Relaxed structures: Zn6S5Se

In Zn6S5Se, a fraction x of the Zn atoms was replaced by Mg. Every composition used one cell of 12 atoms with 6 of these sites, and the atoms and the lattice relaxed.

Zn6S5Se (R3), relaxed in HSE06 (VASP):
{"group": "R3", "cell": {"a": 6.693, "c": 19.0}, "sites": [["S", "3a", 0, 0, 0.2902], ["S", "3a", 0, 0, 0.6257], ["S", "9b", 0.0026, 0.6667, 0.1251], ["Se", "3a", 0, 0, 0.9585], ["Zn", "3a", 0, 0, 0.1652], ["Zn", "3a", 0, 0, 0.5015], ["Zn", "3a", 0, 0, 0.8299], ["Zn", "9b", 0.0021, 0.6565, 0.0013]]}

Zn6S5Se (R3), relaxed in PBEsol (VASP):
{"group": "R3", "cell": {"a": 6.609, "c": 18.793}, "sites": [["S", "3a", 0, 0, 0.3743], ["S", "3a", 0, 0, 0.7101], ["S", "9b", 0.0001, 0.6695, 0.5416], ["Se", "3a", 0, 0, 0.0415], ["Zn", "3a", 0, 0, 0.1703], ["Zn", "3a", 0, 0, 0.4983], ["Zn", "3a", 0, 0, 0.8349], ["Zn", "9b", 0.013, 0.6773, 0.3319]]}

Zn6S5Se (R3), relaxed in r2SCAN (VASP):
{"group": "R3", "cell": {"a": 6.645, "c": 18.888}, "sites": [["S", "3a", 0, 0, 0.3743], ["S", "3a", 0, 0, 0.7101], ["S", "9b", 0.0027, 0.6667, 0.2083], ["Se", "3a", 0, 0, 0.0414], ["Zn", "3a", 0, 0, 0.17], ["Zn", "3a", 0, 0, 0.4984], ["Zn", "3a", 0, 0, 0.835], ["Zn", "9b", 0.0128, 0.6773, 0.332]]}

Mg2Zn4S5Se (P1), relaxed in PBEsol (VASP):
12
Lattice="3.3836 1.957 6.3357 -3.3724 1.9468 6.3329 -0.0032 -3.8892 6.3299" pbc="T T T"
Mg 0.015 0.019 3.085
S 0.09 0.023 5.532
Zn 1.178 -1.851 6.336
Mg -2.192 -0.097 6.329
Zn 1.029 1.951 6.395
S 1.179 -1.845 8.667
S 1.028 1.95 8.731
S -2.197 -0.082 8.754
Zn 0.003 -0.015 9.507
S -0.034 -0.07 11.843
Zn -0.013 0.02 15.811
Se -0.041 0.081 18.252

Mg2Zn4S5Se (P1), relaxed in r2SCAN (VASP):
12
Lattice="3.3924 1.9636 6.3665 -3.3851 1.9544 6.3654 -0.0043 -3.9031 6.3614" pbc="T T T"
Mg 0.013 0.016 3.116
S 0.075 0.022 5.564
Zn 1.178 -1.86 6.367
Mg -2.206 -0.089 6.367
Zn 1.036 1.959 6.419
S 1.173 -1.865 8.714
S -2.212 -0.07 8.793
S 1.043 1.955 8.769
Zn 0.001 -0.014 9.552
S -0.031 -0.058 11.905
Zn -0.013 0.017 15.885
Se -0.04 0.074 18.335

Mg3Zn3S5Se (P1), relaxed in PBEsol (VASP):
12
Lattice="3.4211 1.9876 6.3575 -3.4104 1.9746 6.3557 -0.0059 -3.9248 6.3452" pbc="T T T"
Mg 0.017 0.017 3.059
S 0.094 0.034 5.521
Mg -2.197 -0.08 6.337
Zn 1.171 -1.846 6.351
Zn 1.036 1.958 6.414
S 1.105 -1.848 8.682
S -2.173 -0.01 8.763
S 1.075 1.903 8.753
Zn 0 -0.007 9.573
S -0.039 -0.054 11.923
Mg -0.014 0.036 15.832
Se -0.047 0.11 18.377

Mg5ZnS5Se (R3), relaxed in PBEsol (VASP):
{"group": "R3", "cell": {"a": 6.961, "c": 19.278}, "sites": [["Mg", "3a", 0, 0, 0.1595], ["Mg", "3a", 0, 0, 0.8317], ["Mg", "9b", 0.0042, 0.6515, 0.0002], ["S", "3a", 0, 0, 0.2869], ["S", "3a", 0, 0, 0.6234], ["S", "9b", 0.0044, 0.6841, 0.4607], ["Se", "3a", 0, 0, 0.964], ["Zn", "3a", 0, 0, 0.5017]]}

Mg5ZnS5Se (R3), relaxed in r2SCAN (VASP):
{"group": "R3", "cell": {"a": 6.962, "c": 19.381}, "sites": [["Mg", "3a", 0, 0, 0.1614], ["Mg", "3a", 0, 0, 0.8311], ["Mg", "9b", 0.0037, 0.6532, 0.0003], ["S", "3a", 0, 0, 0.288], ["S", "3a", 0, 0, 0.6237], ["S", "9b", 0.0033, 0.6817, 0.4602], ["Se", "3a", 0, 0, 0.9624], ["Zn", "3a", 0, 0, 0.5017]]}

Mg6S5Se (R3), relaxed in PBEsol (VASP):
{"group": "R3", "cell": {"a": 7.027, "c": 19.424}, "sites": [["Mg", "3a", 0, 0, 0.1629], ["Mg", "3a", 0, 0, 0.501], ["Mg", "3a", 0, 0, 0.8285], ["Mg", "9b", 0.003, 0.6563, 0.0002], ["S", "3a", 0, 0, 0.2901], ["S", "3a", 0, 0, 0.6275], ["S", "9b", 0.0003, 0.6702, 0.4597], ["Se", "3a", 0, 0, 0.9602]]}

Mg6S5Se (R3), relaxed in r2SCAN (VASP):
{"group": "R3", "cell": {"a": 7.021, "c": 19.512}, "sites": [["Mg", "3a", 0, 0, 0.1711], ["Mg", "3a", 0, 0, 0.4991], ["Mg", "3a", 0, 0, 0.8363], ["Mg", "9b", 0.0126, 0.6768, 0.3329], ["S", "3a", 0, 0, 0.373], ["S", "3a", 0, 0, 0.7096], ["S", "9b", 0.0032, 0.6669, 0.2073], ["Se", "3a", 0, 0, 0.0402]]}
